NaBSe2 (P3m1)

NaBSe2 was built from LiBS2 (P3m1; itself made from BeO by substitution) by replacing S by Se, then replacing Li by Na.

LDA: plane-wave DFT (VASP), gave the structure
HSE06: hybrid DFT (VASP), at the LDA geometry
PET-OMAD-S: machine-learned potential, relaxed for itself

Computing times, on virtual CPUs of a shared server
Method | k-points | One run
LDA (VASP) | 13×13×6 | 66 s on 1 CPU
HSE06 (VASP) | 7×7×3 | 2.9 min on 8 CPUs
PET-OMAD-S | n/a | under 1 s on 1 CPU
One run is the wall time to compute the 4-atom cell from scratch, at fixed geometry with those k-points, plus any analysis of its bands, orbitals and charges, which differs between methods.

A machine-learned potential finds that this structure, once disturbed, distorts and gains at least 303 meV per atom.

data_NaBSe2
_symmetry_space_group_name_H-M 'P3m1'
_symmetry_Int_Tables_number 156
_cell_length_a 3.562
_cell_length_b 3.562
_cell_length_c 7.287
_cell_angle_alpha 90
_cell_angle_beta 90
_cell_angle_gamma 120
loop_
_atom_site_label
_atom_site_fract_x
_atom_site_fract_y
_atom_site_fract_z
Na1 0.6667 0.3333 0.523
B1 0.3333 0.6667 0.0329
Se1 0.3333 0.6667 0.2891
Se2 0.6667 0.3333 0.91

Na has 4 Se at 2.67 to 2.82 Å; B has 4 Se at 1.87 to 2.24 Å.

Band gap (eV): LDA gives 0.00, HSE06 gives 0.28
Formation energy (eV/atom): LDA gives −0.129, PET-OMAD-S gives −0.130
Volume per atom (Å³): LDA gives 20.02, PET-OMAD-S gives 20.64
Highest TO phonon at Γ (cm⁻¹): LDA gives 788, PET-OMAD-S gives 738

It has no band gap in LDA. Local-orbital PBE in the program CP2K has no result, as it failed a test of convergence.

At 0 K, LDA finds it unstable, with imaginary vibration at the zone centre (down to 70i cm⁻¹).